Relaxed structures: NbWMo

Films of NbWMo with (001) faces were cut to different thicknesses. Each has the bulk's composition, and bare surfaces. Indices refer to the conventional cell of the ordered crystal (Cmcm). The in-plane lattice was held at the bulk's, and all atoms relaxed.

NbWMo (Cmcm), relaxed in PBE (GPAW):
{"group": "Cmcm", "cell": {"a": 3.205, "b": 13.605, "c": 4.555}, "sites": [["Mo", "4c", 0, 0.252, 0.25], ["Nb", "4c", 0, 0.416, 0.75], ["W", "4c", 0, 0.0863, 0.75]]}

The (001) surface of NbWMo (Cmcm), 4.6 Å film, relaxed in PBE (GPAW):
6
Lattice="6.9886 0.0004 0 -0.7349 3.1193 0 0 0 15.2769" pbc="T T F"
Nb 0.678 1.806 6.464
Mo 3.382 0.797 6.66
W 5.131 2.855 6.653
W 1.122 0.264 8.624
Mo 2.872 2.323 8.617
Nb 5.576 1.314 8.813

The (001) surface of NbWMo (Cmcm), 6.8 Å film, relaxed in PBE (GPAW):
9
Lattice="6.9886 0.0004 0 -0.7349 3.1193 0 0 0 17.5539" pbc="T T F"
Nb 0.731 1.818 6.51
Mo 3.37 0.794 6.595
W 5.088 2.845 6.575
W 1.139 0.268 8.777
Nb 5.52 1.301 8.777
Mo 2.916 2.333 8.777
Mo 3.37 0.794 10.959
Nb 0.731 1.818 11.044
W 5.088 2.845 10.978

The (001) surface of NbWMo (Cmcm), 9.1 Å film, relaxed in PBE (GPAW):
12
Lattice="6.9886 0.0004 0 -0.7349 3.1193 0 0 0 19.8308" pbc="T T F"
Nb 0.72 1.816 6.509
Mo 3.366 0.793 6.607
W 5.09 2.846 6.599
W 1.134 0.267 8.737
Nb 5.511 1.298 8.8
Mo 2.918 2.334 8.768
Nb 0.743 1.821 11.031
Mo 3.336 0.786 11.063
W 5.12 2.853 11.094
W 1.163 0.274 13.231
Mo 2.887 2.327 13.224
Nb 5.534 1.304 13.322

The (001) surface of NbWMo (Cmcm), 11.4 Å film, relaxed in PBE (GPAW):
15
Lattice="6.9886 0.0004 0 -0.7349 3.1193 0 0 0 22.1077" pbc="T T F"
Nb 0.725 1.817 6.5
Mo 3.371 0.794 6.599
W 5.09 2.845 6.591
W 1.14 0.269 8.746
Nb 5.518 1.3 8.796
Mo 2.913 2.333 8.769
Mo 3.33 0.785 11.054
Nb 0.754 1.824 11.054
W 5.113 2.851 11.054
Nb 5.518 1.3 13.312
Mo 2.913 2.333 13.338
W 1.14 0.269 13.362
Mo 3.371 0.794 15.509
W 5.09 2.845 15.517
Nb 0.725 1.817 15.608
